Relaxed structures: LaAs

A uniaxial stress strained LaAs along [111]. Positive strain is tensile. The atoms and the rest of the lattice relaxed, so that the only stress is the imposed one.

LaAs (Fm-3m), -0.5% uniaxial strain along [111], relaxed in PBEsol (VASP):
{"group": "R-3m", "cell": {"a": 4.328, "c": 10.53}, "sites": [["As", "3b", 0, 0, 0.5], ["La", "3a", 0, 0, 0]]}

LaAs (Fm-3m), +0.5% uniaxial strain along [111], relaxed in PBEsol (VASP):
{"group": "R-3m", "cell": {"a": 4.314, "c": 10.636}, "sites": [["As", "3b", 0, 0, 0.5], ["La", "3a", 0, 0, 0]]}

LaAs (Fm-3m), +1% uniaxial strain along [111], relaxed in PBEsol (VASP):
{"group": "R-3m", "cell": {"a": 4.307, "c": 10.689}, "sites": [["As", "3b", 0, 0, 0.5], ["La", "3a", 0, 0, 0]]}

LaAs (Fm-3m), +1% uniaxial strain along [111], other dimensions held, relaxed in PBEsol (VASP):
{"group": "R-3m", "cell": {"a": 4.321, "c": 10.689}, "sites": [["As", "3b", 0, 0, 0.5], ["La", "3a", 0, 0, 0]]}
